PtSn2Ta2S10 (P-3m1)

This crystal was modelled from PtSn2V2S10 (P-3m1; itself made from SnS2 by substitution) by replacing V by Ta.

Method
Structure relaxed by rev-vdW-DF2 in the program VASP. Also run on that structure: the hybrid HSE06+D3(BJ) (VASP). Relaxed separately: r2SCAN+D3(BJ) (GPAW).

Computing times, on virtual CPUs of a shared Intel Xeon server
Method | k-points | One run
rev-vdW-DF2 (VASP) | 11×11×1 | not given
r2SCAN+D3(BJ) (GPAW) | 11×11×1 | 3.4 min on 8 CPUs
sX-LDA (VASP) | 6×6×1 | not given
HSE06+D3(BJ) (VASP) | 10×10×1 | not given
One run is the wall time to compute the 15-atom cell from scratch, at fixed geometry with those k-points, plus any analysis of its bands, orbitals and charges, which differs between methods. HSE06+D3(BJ) (VASP) takes its exact exchange from every second k-point along each axis.

The formation energy's elemental references include the S8 molecule. HSE06+D3(BJ) tends to make a metal's bands too wide and its moments too large, so a GGA is often nearer to measurement. The density of states is a broadened average over interpolated bands, and can be 20% or more from the value at the Fermi level itself.

Properties
Formation energy (eV/atom): rev-vdW-DF2 gives −0.732, r2SCAN+D3(BJ) gives −0.820
Volume per atom (Å³): rev-vdW-DF2 gives 20.71, r2SCAN+D3(BJ) gives 20.75
Density of states within 0.4 eV of E_F (states/eV per atom): rev-vdW-DF2 gives 0.25, HSE06+D3(BJ) gives 0.19, r2SCAN+D3(BJ) gives 0.23

It has no band gap in rev-vdW-DF2, and the states at the Fermi level are mainly Ta d. It has none in HSE06+D3(BJ) either.

Structure
data_PtSn2Ta2S10
_symmetry_space_group_name_H-M 'P-3m1'
_symmetry_Int_Tables_number 164
_cell_length_a 3.531
_cell_length_b 3.531
_cell_length_c 28.763
_cell_angle_alpha 90
_cell_angle_beta 90
_cell_angle_gamma 120
loop_
_atom_site_label
_atom_site_fract_x
_atom_site_fract_y
_atom_site_fract_z
S1 0.6667 0.3333 0.0491
S2 0.3333 0.6667 0.1507
S3 0.6667 0.3333 0.2498
S4 0.3333 0.6667 0.3567
S5 0.6667 0.3333 0.4564
Ta1 0 0 0.0999
Sn1 0 0 0.3033
Pt1 0 0 0.5